Relaxed structures: ZrTe3

Sheets with different numbers of (001) layers were taken from layered ZrTe3, stacked as in the bulk. Each sheet stands free in vacuum, and its atoms and in-plane lattice relaxed.

ZrTe3 (P21/m), relaxed in r2SCAN+D3(BJ):
{"group": "P2_1/m", "cell": {"a": 5.917, "b": 3.955, "c": 10.201, "beta": 97.71}, "sites": [["Te", "2e", 0.0644, 0.75, 0.8295], ["Te", "2e", 0.2632, 0.25, 0.5541], ["Te", "2e", 0.4043, 0.25, 0.1636], ["Zr", "2e", 0.2122, 0.75, 0.3352]]}

A sheet of ZrTe3 (P21/m), 1 layer, relaxed in r2SCAN+D3(BJ):
8
Lattice="3.9423 0 0 0 5.936 0 0 0 19.8823" pbc="T T F"
Te 2.957 0.556 6.564
Te 2.957 3.691 6.564
Zr 0.986 5.092 8.264
Te 0.986 2.124 9.394
Te 2.957 5.092 10.488
Zr 2.957 2.124 11.619
Te 0.986 0.723 13.318
Te 0.986 3.524 13.318

A sheet of ZrTe3 (P21/m), 1 layer, relaxed in rVV10:
8
Lattice="3.9492 0 0 0 6.0291 0 0 0 19.8823" pbc="T T F"
Te 2.962 0.594 6.503
Te 2.962 3.72 6.502
Zr 0.987 5.171 8.214
Te 0.987 2.157 9.391
Te 2.962 5.171 10.491
Zr 2.962 2.157 11.668
Te 0.987 0.706 13.38
Te 0.987 3.608 13.38

A sheet of ZrTe3 (P21/m), 2 layers, relaxed in r2SCAN+D3(BJ):
16
Lattice="3.9353 0 0 0 5.9241 0 0 0 30.0698" pbc="T T F"
Te 2.951 0.482 6.616
Te 2.951 3.631 6.577
Zr 0.984 5.005 8.312
Te 0.984 2.049 9.432
Te 2.951 5.002 10.526
Zr 2.951 2.046 11.675
Te 0.984 0.607 13.321
Te 0.984 3.46 13.373
Te 2.951 1.946 16.749
Te 2.951 5.017 16.697
Zr 0.984 0.508 18.395
Te 0.984 3.475 19.544
Te 2.951 0.505 20.638
Zr 2.951 3.473 21.758
Te 0.984 2.071 23.454
Te 0.984 4.847 23.493

A sheet of ZrTe3 (P21/m), 2 layers, relaxed in rVV10:
16
Lattice="3.9516 0 0 0 6.0256 0 0 0 30.0698" pbc="T T F"
Te 2.964 0.518 6.486
Te 2.964 3.645 6.46
Zr 0.988 5.085 8.183
Te 0.988 2.078 9.358
Te 2.964 5.081 10.46
Zr 2.964 2.074 11.635
Te 0.988 0.603 13.31
Te 0.988 3.517 13.369
Te 2.964 5.106 16.701
Te 2.964 1.994 16.76
Zr 0.988 0.523 18.435
Te 0.988 3.541 19.61
Te 2.964 0.519 20.712
Zr 2.964 3.537 21.887
Te 0.988 2.079 23.584
Te 0.988 4.978 23.61

A sheet of ZrTe3 (P21/m), 3 layers, relaxed in r2SCAN+D3(BJ):
24
Lattice="3.9338 0 0 0 5.9211 0 0 0 40.2572" pbc="T T F"
Te 2.95 3.633 6.637
Te 2.95 0.494 6.662
Zr 0.983 5.016 8.362
Te 0.983 2.06 9.485
Te 2.95 5.013 10.58
Zr 2.95 2.056 11.725
Te 0.983 0.621 13.376
Te 0.983 3.466 13.426
Te 2.95 4.96 16.733
Te 2.95 1.862 16.792
Zr 0.983 0.433 18.447
Te 0.983 3.401 19.579
Te 2.95 0.427 20.678
Zr 2.95 3.395 21.81
Te 0.983 1.966 23.465
Te 0.983 4.789 23.525
Te 2.95 0.362 26.832
Te 2.95 3.207 26.881
Zr 0.983 1.772 28.533
Te 0.983 4.736 29.677
Te 2.95 1.768 30.772
Zr 2.95 4.733 31.895
Te 0.983 0.195 33.62
Te 0.983 3.334 33.595

A sheet of ZrTe3 (P21/m), 3 layers, relaxed in rVV10:
24
Lattice="3.9525 0 0 0 6.0251 0 0 0 40.2572" pbc="T T F"
Te 2.964 3.651 6.44
Te 2.964 0.526 6.463
Zr 0.988 5.093 8.16
Te 0.988 2.085 9.336
Te 2.964 5.089 10.438
Zr 2.964 2.081 11.612
Te 0.988 0.611 13.29
Te 0.988 3.522 13.345
Te 2.964 1.912 16.731
Te 2.964 5.026 16.671
Zr 0.988 0.44 18.404
Te 0.988 3.461 19.576
Te 2.964 0.434 20.681
Zr 2.964 3.455 21.853
Te 0.988 1.983 23.527
Te 0.988 4.894 23.586
Te 2.964 0.373 26.913
Te 2.964 3.285 26.968
Zr 0.988 1.814 28.645
Te 0.988 4.832 29.819
Te 2.964 1.81 30.921
Zr 2.964 4.827 32.097
Te 0.988 0.244 33.818
Te 0.988 3.369 33.794
